Trigonal In2AlB2N5 from first principles

In2AlB2N5 was modelled from In2GaB2N5 (R3m; itself made from BN by substitution) by replacing Ga by Al.

r2SCAN: meta-GGA DFT (VASP), gave the structure
HSE06: hybrid DFT (VASP), at the r2SCAN geometry
PBEsol: plane-wave DFT (VASP), relaxed for itself
PET-OMat-S: machine-learned potential, relaxed for itself

Computing times, on virtual CPUs of a shared Intel Xeon server
Method | k-points | One run
r2SCAN (VASP) | 8×8×8 | 5.4 min on 1 CPU
PBEsol (VASP) | 8×8×8 | 2 min on 1 CPU
MS0 (VASP) | 8×8×8 | 5 min on 1 CPU
LAK (VASP) | 8×8×8 | 8.1 min on 1 CPU
HSE06 (VASP) | 5×5×5 | 15 min on 16 CPUs
PET-OMat-S | n/a | under 1 s on 1 CPU
One run is the wall time to compute the 10-atom cell from scratch, at fixed geometry with those k-points, plus any analysis of its bands, orbitals and charges, which differs between methods. Semilocal runs correct the energies, forces and stresses of HSE06 (VASP) for a coarse k-mesh, and a single run's time leaves them out.

A machine-learned potential finds that this structure, once disturbed, distorts and gains at least 314 meV per atom. In a related crystal, the harmonic-mean hole mass still moved on a denser k-mesh. The HSE06 k-mesh is coarse, which can put its gap about 0.05 eV off.

Trigonal, R3m (No. 160, hexagonal axes), with a = 3.078 Å, c = 38.550 Å
B 3a (0, 0, 0.7963), 3a (0, 0, 0.4100)
N 3a (0, 0, 0.6468), 3a (0, 0, 0.2492), 3a (0, 0, 0.8341), 3a (0, 0, 0.4486), 3a (0, 0, 0.0632)
Al 3a (0, 0, 0.5998)
In 3a (0, 0, 0.0078), 3a (0, 0, 0.1942)

Al has 4 N at 1.81 to 1.90 Å; In has 4 N at 2.06 to 2.14 Å; B has 4 N at 1.46 to 1.86 Å.

At 0 K, PET-OMat-S finds it unstable against strain.

Property | r2SCAN | HSE06 | PBEsol | PET-OMat-S
Band gap (eV) | 0.97 | 1.77 | 0.62 | n/a
Formation energy (eV/atom) | −0.306 | n/a | −0.270 | −0.181
Volume per atom (Å³) | 10.54 | n/a | 10.44 | 10.73
Harmonic-mean electron mass (m_e) | 0.246 | n/a | 0.210 | n/a
Harmonic-mean hole mass (m_e) | 0.56 | n/a | 0.48 | n/a

In r2SCAN the gap is direct; the valence edge is mainly N p; the conduction edge is mainly N s, N p and In s.